Relaxed structures: BaZn2O3

In BaZn2O3, a fraction x of the Zn atoms was replaced by Cd. Every composition used one cell of 12 atoms with 4 of these sites, and the atoms and the lattice relaxed.

BaZn2O3 (Immm), relaxed in r2SCAN+D3(BJ)-ATM (our DFT code):
{"group": "Immm", "cell": {"a": 3.52, "b": 4.297, "c": 10.447}, "sites": [["Ba", "2a", 0, 0, 0], ["O", "2c", 0, 0, 0.5], ["O", "4j", 0, 0.5, 0.2857], ["Zn", "4i", 0, 0, 0.3111]]}

BaZn2O3 (Immm), relaxed in WC (SIESTA):
{"group": "Immm", "cell": {"a": 3.514, "b": 4.279, "c": 10.544}, "sites": [["Ba", "2a", 0, 0, 0], ["O", "2c", 0, 0, 0.5], ["O", "4j", 0, 0.5, 0.2881], ["Zn", "4i", 0, 0, 0.3114]]}

Ba2Zn3CdO6 (C2), relaxed in PBEsol (our DFT code):
{"group": "C2", "cell": {"a": 5.602, "b": 10.753, "c": 5.624, "beta": 102.53}, "sites": [["Ba", "2a", 0, 0.004, 0], ["Ba", "2b", 0, 0.5038, 0.5], ["Cd", "2b", 0, 0.8143, 0.5], ["O", "2a", 0, 0.4966, 0], ["O", "2b", 0, 0.0139, 0.5], ["O", "4c", 0.238, 0.2885, 0.7518], ["O", "4c", 0.246, 0.2008, 0.2274], ["Zn", "2a", 0, 0.3109, 0], ["Zn", "2a", 0, 0.6852, 0], ["Zn", "2b", 0, 0.1928, 0.5]]}

Ba2Zn3CdO6 (C2), relaxed in r2SCAN+D3(BJ)-ATM (our DFT code):
{"group": "C2", "cell": {"a": 5.615, "b": 10.777, "c": 5.637, "beta": 102.19}, "sites": [["Ba", "2a", 0, 0.0036, 0], ["Ba", "2b", 0, 0.5039, 0.5], ["Cd", "2b", 0, 0.8142, 0.5], ["O", "2a", 0, 0.4965, 0], ["O", "2b", 0, 0.0143, 0.5], ["O", "4c", 0.2378, 0.2872, 0.7511], ["O", "4c", 0.2463, 0.2022, 0.2268], ["Zn", "2a", 0, 0.3103, 0], ["Zn", "2a", 0, 0.6854, 0], ["Zn", "2b", 0, 0.193, 0.5]]}

Ba2Zn3CdO6 (C2), relaxed in WC (SIESTA):
{"group": "C2", "cell": {"a": 5.601, "b": 10.867, "c": 5.616, "beta": 102.12}, "sites": [["Ba", "2a", 0, 0.0039, 0], ["Ba", "2b", 0, 0.5036, 0.5], ["Cd", "2b", 0, 0.8144, 0.5], ["O", "2a", 0, 0.4975, 0], ["O", "2b", 0, 0.0133, 0.5], ["O", "4c", 0.2383, 0.2889, 0.7551], ["O", "4c", 0.2445, 0.2003, 0.2311], ["Zn", "2a", 0, 0.3107, 0], ["Zn", "2a", 0, 0.6858, 0], ["Zn", "2b", 0, 0.1924, 0.5]]}

BaZnCdO3 (Imm2), relaxed in r2SCAN (our DFT code):
{"group": "Imm2", "cell": {"a": 3.553, "b": 4.466, "c": 11.153}, "sites": [["Ba", "2a", 0, 0, 0.0105], ["Cd", "2a", 0, 0, 0.3154], ["O", "2a", 0, 0, 0.5112], ["O", "2b", 0, 0.5, 0.2824], ["O", "2b", 0, 0.5, 0.6922], ["Zn", "2a", 0, 0, 0.6883]]}

BaZnCdO3 (Imm2), relaxed in PBEsol (our DFT code):
{"group": "Imm2", "cell": {"a": 3.52, "b": 4.449, "c": 11.102}, "sites": [["Ba", "2a", 0, 0, 0.0105], ["Cd", "2a", 0, 0, 0.3158], ["O", "2a", 0, 0, 0.511], ["O", "2b", 0, 0.5, 0.2838], ["O", "2b", 0, 0.5, 0.6907], ["Zn", "2a", 0, 0, 0.6882]]}

BaZnCdO3 (Imm2), relaxed in r2SCAN+D3(BJ)-ATM (our DFT code):
{"group": "Imm2", "cell": {"a": 3.536, "b": 4.456, "c": 11.127}, "sites": [["Ba", "2a", 0, 0, 0.0099], ["Cd", "2a", 0, 0, 0.3155], ["O", "2a", 0, 0, 0.5112], ["O", "2b", 0, 0.5, 0.2832], ["O", "2b", 0, 0.5, 0.6918], ["Zn", "2a", 0, 0, 0.6883]]}

BaZnCdO3 (Imm2), relaxed in WC (SIESTA):
{"group": "Imm2", "cell": {"a": 3.533, "b": 4.447, "c": 11.191}, "sites": [["Ba", "2a", 0, 0, 0.0093], ["Cd", "2a", 0, 0, 0.3156], ["O", "2a", 0, 0, 0.5109], ["O", "2b", 0, 0.5, 0.2851], ["O", "2b", 0, 0.5, 0.6906], ["Zn", "2a", 0, 0, 0.6885]]}

Ba2ZnCd3O6 (C2), relaxed in PBEsol (our DFT code):
{"group": "C2", "cell": {"a": 5.738, "b": 11.316, "c": 5.746, "beta": 103.73}, "sites": [["Ba", "2a", 0, 0.0075, 0], ["Ba", "2b", 0, 0.5028, 0.5], ["Cd", "2a", 0, 0.3108, 0], ["Cd", "2a", 0, 0.6899, 0], ["Cd", "2b", 0, 0.8159, 0.5], ["O", "2a", 0, 0.4995, 0], ["O", "2b", 0, 0.0122, 0.5], ["O", "4c", 0.2341, 0.2979, 0.7286], ["O", "4c", 0.243, 0.189, 0.2556], ["Zn", "2b", 0, 0.1877, 0.5]]}

Ba2ZnCd3O6 (C2), relaxed in r2SCAN+D3(BJ)-ATM (our DFT code):
{"group": "C2", "cell": {"a": 5.751, "b": 11.364, "c": 5.759, "beta": 103.53}, "sites": [["Ba", "2a", 0, 0.0069, 0], ["Ba", "2b", 0, 0.5029, 0.5], ["Cd", "2a", 0, 0.3106, 0], ["Cd", "2a", 0, 0.6895, 0], ["Cd", "2b", 0, 0.816, 0.5], ["O", "2a", 0, 0.4993, 0], ["O", "2b", 0, 0.0125, 0.5], ["O", "4c", 0.2343, 0.297, 0.7291], ["O", "4c", 0.2434, 0.1901, 0.2558], ["Zn", "2b", 0, 0.188, 0.5]]}

Ba2ZnCd3O6 (C2), relaxed in WC (SIESTA):
{"group": "C2", "cell": {"a": 5.748, "b": 11.412, "c": 5.752, "beta": 103.59}, "sites": [["Ba", "2a", 0, 0.0062, 0], ["Ba", "2b", 0, 0.5027, 0.5], ["Cd", "2a", 0, 0.3107, 0], ["Cd", "2a", 0, 0.6895, 0], ["Cd", "2b", 0, 0.8159, 0.5], ["O", "2a", 0, 0.4996, 0], ["O", "2b", 0, 0.0116, 0.5], ["O", "4c", 0.2353, 0.2989, 0.731], ["O", "4c", 0.2413, 0.1889, 0.2582], ["Zn", "2b", 0, 0.1882, 0.5]]}

BaCd2O3 (Immm), relaxed in r2SCAN (our DFT code):
{"group": "Immm", "cell": {"a": 3.585, "b": 4.602, "c": 11.661}, "sites": [["Ba", "2a", 0, 0, 0], ["Cd", "4i", 0, 0, 0.3124], ["O", "2c", 0, 0, 0.5], ["O", "4j", 0, 0.5, 0.3095]]}

BaCd2O3 (Immm), relaxed in PBEsol (our DFT code):
{"group": "Immm", "cell": {"a": 3.552, "b": 4.588, "c": 11.571}, "sites": [["Ba", "2a", 0, 0, 0], ["Cd", "4i", 0, 0, 0.3124], ["O", "2c", 0, 0, 0.5], ["O", "4j", 0, 0.5, 0.311]]}

BaCd2O3 (Immm), relaxed in r2SCAN+D3(BJ)-ATM (our DFT code):
{"group": "Immm", "cell": {"a": 3.567, "b": 4.59, "c": 11.644}, "sites": [["Ba", "2a", 0, 0, 0], ["Cd", "4i", 0, 0, 0.3126], ["O", "2c", 0, 0, 0.5], ["O", "4j", 0, 0.5, 0.31]]}

BaCd2O3 (Immm), relaxed in WC (SIESTA):
{"group": "Immm", "cell": {"a": 3.565, "b": 4.601, "c": 11.655}, "sites": [["Ba", "2a", 0, 0, 0], ["Cd", "4i", 0, 0, 0.3123], ["O", "2c", 0, 0, 0.5], ["O", "4j", 0, 0.5, 0.3113]]}
